Relaxed structures: NbWSe2Te2

One point defect at a time was put into NbWSe2Te2: Te-on-Se antisite (next to 3 Nb); Te vacancy (next to 3 Nb); Nb-on-W antisite. The perfect cell has 24 atoms. Its lattice was held, and the atoms relaxed.

NbWSe2Te2 (P3m1), relaxed in PBE+D3(BJ) (VASP):
{"group": "P3m1", "cell": {"a": 3.455, "c": 13.095}, "sites": [["Nb", "1c", "2/3", "1/3", 0.7409], ["Se", "1a", 0, 0, 0.6159], ["Se", "1c", "2/3", "1/3", 0.1227], ["Te", "1a", 0, 0, 0.8887], ["Te", "1c", "2/3", "1/3", 0.387], ["W", "1a", 0, 0, 0.2448]]}

A neutral Te-on-Se antisite (next to 3 Nb) in NbWSe2Te2 (P3m1), 24-atom cell, relaxed in PBE+D3(BJ) (VASP):
{"group": "P3m1", "cell": {"a": 6.911, "c": 13.095}, "sites": [["Nb", "1b", "1/3", "2/3", 0.2558], ["Nb", "3d", 0.3517, 0.1758, 0.256], ["Se", "1b", "1/3", "2/3", 0.8787], ["Se", "3d", 0.0035, 0.5017, 0.3827], ["Se", "3d", 0.3324, 0.1662, 0.8788], ["Te", "1a", 0, 0, 0.1166], ["Te", "1a", 0, 0, 0.3927], ["Te", "1b", "1/3", "2/3", 0.6145], ["Te", "3d", 0.0006, 0.5003, 0.1059], ["Te", "3d", 0.3348, 0.1674, 0.6148], ["W", "1a", 0, 0, 0.7561], ["W", "3d", 0.0001, 0.5001, 0.757]]}

A neutral Te vacancy (next to 3 Nb) in NbWSe2Te2 (P3m1), 24-atom cell, relaxed in PBE+D3(BJ) (VASP):
{"group": "P3m1", "cell": {"a": 6.911, "c": 13.095}, "sites": [["Nb", "1c", "2/3", "1/3", 0.2584], ["Nb", "3d", 0.1503, 0.3006, 0.2616], ["Se", "1b", "1/3", "2/3", 0.3571], ["Se", "1c", "2/3", "1/3", 0.8776], ["Se", "3d", 0.1666, 0.3331, 0.8784], ["Se", "3d", 0.3348, 0.1674, 0.39], ["Te", "1c", "2/3", "1/3", 0.6144], ["Te", "3d", 0.1674, 0.3348, 0.6138], ["Te", "3d", 0.334, 0.167, 0.1091], ["W", "1b", "1/3", "2/3", 0.7564], ["W", "3d", 0.3327, 0.1663, 0.7555]]}

A neutral Nb-on-W antisite in NbWSe2Te2 (P3m1), 24-atom cell, relaxed in PBE+D3(BJ) (VASP):
{"group": "P3m1", "cell": {"a": 6.911, "c": 13.095}, "sites": [["Nb", "1b", "1/3", "2/3", 0.7573], ["Nb", "1c", "2/3", "1/3", 0.2585], ["Nb", "3d", 0.1671, 0.3343, 0.2583], ["Se", "1b", "1/3", "2/3", 0.3836], ["Se", "1c", "2/3", "1/3", 0.8764], ["Se", "3d", 0.1643, 0.3286, 0.8794], ["Se", "3d", 0.3331, 0.1666, 0.383], ["Te", "1b", "1/3", "2/3", 0.1098], ["Te", "1c", "2/3", "1/3", 0.6155], ["Te", "3d", 0.1653, 0.3306, 0.6123], ["Te", "3d", 0.3334, 0.1667, 0.1102], ["W", "3d", 0.3301, 0.1651, 0.7564]]}
